Relaxed structures: TaAg2Cu

In TaAg2Cu, a fraction x of the Ag atoms was replaced by Pd. Every composition used one cell of 16 atoms with 8 of these sites, and the atoms and the lattice relaxed.

TaAg2Cu (P4/mmm), relaxed in N12 (VASP):
{"group": "P4/mmm", "cell": {"a": 2.78, "c": 8.157}, "sites": [["Ag", "2h", 0.5, 0.5, 0.2727], ["Cu", "1b", 0, 0, 0.5], ["Ta", "1a", 0, 0, 0]]}

Ta4Ag7PdCu4 (I4mm), relaxed in PBEsol (Quantum ESPRESSO):
{"group": "I4mm", "cell": {"a": 5.551, "c": 15.88}, "sites": [["Ag", "2a", 0, 0, 0.1121], ["Ag", "2a", 0, 0, 0.6157], ["Ag", "2a", 0, 0, 0.8891], ["Ag", "4b", 0, 0.5, 0.1138], ["Ag", "4b", 0, 0.5, 0.3868], ["Cu", "8c", 0.2433, 0.2433, 0.4991], ["Pd", "2a", 0, 0, 0.3798], ["Ta", "8c", 0.2488, 0.2488, 0.2514]]}

Ta4Ag7PdCu4 (I4mm), relaxed in N12 (VASP):
{"group": "I4mm", "cell": {"a": 5.558, "c": 16.15}, "sites": [["Ag", "2a", 0, 0, 0.1117], ["Ag", "2a", 0, 0, 0.6158], ["Ag", "2a", 0, 0, 0.8897], ["Ag", "4b", 0, 0.5, 0.1137], ["Ag", "4b", 0, 0.5, 0.3872], ["Cu", "8c", 0.2421, 0.2421, 0.499], ["Pd", "2a", 0, 0, 0.3786], ["Ta", "8c", 0.249, 0.249, 0.2516]]}

TaAgPdCu (P4/nmm), relaxed in r2SCAN (VASP):
{"group": "P4/nmm", "origin": 2, "cell": {"a": 3.98, "c": 7.698}, "sites": [["Ag", "2c", 0.25, 0.25, 0.724], ["Cu", "2b", 0.25, 0.75, 0.5], ["Pd", "2c", 0.25, 0.25, 0.2632], ["Ta", "2a", 0.25, 0.75, 0]]}

TaAgPdCu (P4/nmm), relaxed in PBEsol (Quantum ESPRESSO):
{"group": "P4/nmm", "origin": 2, "cell": {"a": 3.954, "c": 7.612}, "sites": [["Ag", "2c", 0.25, 0.25, 0.7255], ["Cu", "2b", 0.25, 0.75, 0.5], ["Pd", "2c", 0.25, 0.25, 0.2632], ["Ta", "2a", 0.25, 0.75, 0]]}

TaAgPdCu (P4/nmm), relaxed in N12 (VASP):
{"group": "P4/nmm", "origin": 2, "cell": {"a": 3.954, "c": 7.746}, "sites": [["Ag", "2c", 0.25, 0.25, 0.7247], ["Cu", "2b", 0.25, 0.75, 0.5], ["Pd", "2c", 0.25, 0.25, 0.2619], ["Ta", "2a", 0.25, 0.75, 0]]}

Ta2AgPd3Cu2 (I4/mmm), relaxed in PBEsol (Quantum ESPRESSO):
{"group": "I4/mmm", "cell": {"a": 5.636, "c": 14.75}, "sites": [["Ag", "4e", 0, 0, 0.138], ["Cu", "8f", 0.25, 0.25, 0.25], ["Pd", "4e", 0, 0, 0.3674], ["Pd", "8g", 0, 0.5, 0.1319], ["Ta", "8h", 0.2478, 0.2478, 0.5]]}

Ta2AgPd3Cu2 (I4/mmm), relaxed in N12 (VASP):
{"group": "I4/mmm", "cell": {"a": 5.652, "c": 14.9}, "sites": [["Ag", "4e", 0, 0, 0.3615], ["Cu", "8f", 0.25, 0.25, 0.25], ["Pd", "4e", 0, 0, 0.1319], ["Pd", "8g", 0, 0.5, 0.1312], ["Ta", "8h", 0.2479, 0.2479, 0]]}

TaPd2Cu (P4/mmm), relaxed in N12 (VASP):
{"group": "P4/mmm", "cell": {"a": 2.842, "c": 7.241}, "sites": [["Cu", "1b", 0, 0, 0.5], ["Pd", "2h", 0.5, 0.5, 0.2647], ["Ta", "1a", 0, 0, 0]]}
